Relaxed structures: HfTi3N4

In HfTi3N4, every Ti atom was replaced by Si, V, Zr or Mo. Each began in the structure of HfTi3N4, and the atoms and the lattice relaxed within its symmetry.

HfMo3N4 (P4/mmm), unstable to distortion according to a learned potential, relaxed in PBEsol (GPAW):
{"group": "P4/mmm", "cell": {"a": 3.08, "c": 8.683}, "sites": [["Hf", "1c", 0.5, 0.5, 0], ["Mo", "1d", 0.5, 0.5, 0.5], ["Mo", "2g", 0, 0, 0.2602], ["N", "1a", 0, 0, 0], ["N", "1b", 0, 0, 0.5], ["N", "2h", 0.5, 0.5, 0.2537]]}

HfV3N4 (P4/mmm), held on the lattice of HfTi3N4, spin-polarized, relaxed in PBEsol (GPAW):
{"group": "P4/mmm", "cell": {"a": 3.052, "c": 8.568}, "sites": [["Hf", "1c", 0.5, 0.5, 0], ["N", "1a", 0, 0, 0], ["N", "1b", 0, 0, 0.5], ["N", "2h", 0.5, 0.5, 0.2586], ["V", "1d", 0.5, 0.5, 0.5], ["V", "2g", 0, 0, 0.2725]]}
